Relaxed structures: ScInAlN3

One point defect at a time was put into ScInAlN3: N vacancy (next to 3 In and 3 Sc); Al vacancy; H interstitial. The perfect cell has 24 atoms. Its lattice was held, and the atoms relaxed.

A neutral N vacancy (next to 3 In and 3 Sc) in ScInAlN3 (P3m1), 24-atom cell, spin-polarized, relaxed in PBE (GPAW):
{"group": "P3m1", "cell": {"a": 6.294, "c": 7.675}, "sites": [["Al", "1a", 0, 0, 0.0077], ["Al", "3d", 0.0051, 0.5025, 0.0013], ["In", "1c", "2/3", "1/3", 0.6753], ["In", "3d", 0.1615, 0.323, 0.6658], ["N", "1b", "1/3", "2/3", 0.8572], ["N", "1c", "2/3", "1/3", 0.1559], ["N", "3d", 0.1666, 0.3332, 0.155], ["N", "3d", 0.336, 0.168, 0.8664], ["N", "3d", 0.5006, 0.0012, 0.4902], ["Sc", "1b", "1/3", "2/3", 0.3244], ["Sc", "3d", 0.3426, 0.1713, 0.3182]]}

A neutral H interstitial in ScInAlN3 (P3m1), 24-atom cell, spin-polarized, relaxed in PBE (GPAW):
{"group": "P3m1", "cell": {"a": 6.294, "c": 7.675}, "sites": [["Al", "1c", "2/3", "1/3", 0.0031], ["Al", "3d", 0.1522, 0.3043, 0.0037], ["H", "1b", "1/3", "2/3", 0.0157], ["In", "1b", "1/3", "2/3", 0.6713], ["In", "3d", 0.336, 0.168, 0.668], ["N", "1a", 0, 0, 0.8564], ["N", "1b", "1/3", "2/3", 0.1505], ["N", "1c", "2/3", "1/3", 0.4889], ["N", "3d", 0.0009, 0.5005, 0.8625], ["N", "3d", 0.1676, 0.3352, 0.4904], ["N", "3d", 0.328, 0.164, 0.149], ["Sc", "1a", 0, 0, 0.3297], ["Sc", "3d", 0.502, 0.004, 0.3226]]}
